Relaxed structures: Ba3ZrTi2O9

Hydrostatic pressure was applied to Ba3ZrTi2O9. The atoms and the lattice relaxed at each pressure.

Ba3ZrTi2O9 (Cmm2), at 2.5 GPa, relaxed in PBEsol (VASP):
{"group": "Cmm2", "cell": {"a": 5.674, "b": 17.027, "c": 4.122}, "sites": [["Ba", "2a", 0, 0, 0.4213], ["Ba", "4e", 0, 0.3306, 0.4159], ["O", "2b", 0, 0.5, 0.4302], ["O", "4c", 0.25, 0.25, 0.9371], ["O", "4e", 0, 0.1686, 0.4512], ["O", "8f", 0.2405, 0.087, 0.9359], ["Ti", "4e", 0, 0.1686, 0.8946], ["Zr", "2b", 0, 0.5, 0.9271]]}

Ba3ZrTi2O9 (Cmm2), at 5 GPa, relaxed in PBEsol (VASP):
{"group": "Cmm2", "cell": {"a": 5.652, "b": 16.961, "c": 4.091}, "sites": [["Ba", "2a", 0, 0, 0.5776], ["Ba", "4e", 0, 0.3306, 0.5825], ["O", "2b", 0, 0.5, 0.5699], ["O", "4c", 0.25, 0.25, 0.0634], ["O", "4e", 0, 0.1686, 0.552], ["O", "8f", 0.2405, 0.087, 0.0644], ["Ti", "4e", 0, 0.1686, 0.1032], ["Zr", "2b", 0, 0.5, 0.0725]]}

Ba3ZrTi2O9 (Cmm2), at 7.5 GPa, relaxed in PBEsol (VASP):
{"group": "Cmm2", "cell": {"a": 5.631, "b": 16.897, "c": 4.063}, "sites": [["Ba", "2a", 0, 0, 0.5767], ["Ba", "4e", 0, 0.3306, 0.5812], ["O", "2b", 0, 0.5, 0.57], ["O", "4c", 0.25, 0.25, 0.0639], ["O", "4e", 0, 0.1686, 0.5548], ["O", "8f", 0.2404, 0.087, 0.0648], ["Ti", "4e", 0, 0.1687, 0.101], ["Zr", "2b", 0, 0.5, 0.0723]]}

Ba3ZrTi2O9 (Cmm2), at 10 GPa, relaxed in PBEsol (VASP):
{"group": "Cmm2", "cell": {"a": 5.611, "b": 16.836, "c": 4.039}, "sites": [["Ba", "2a", 0, 0, 0.424], ["Ba", "4e", 0, 0.3307, 0.4199], ["O", "2b", 0, 0.5, 0.4299], ["O", "4c", 0.25, 0.25, 0.9356], ["O", "4e", 0, 0.1686, 0.4428], ["O", "8f", 0.2404, 0.087, 0.9348], ["Ti", "4e", 0, 0.1687, 0.9011], ["Zr", "2b", 0, 0.5, 0.9278]]}
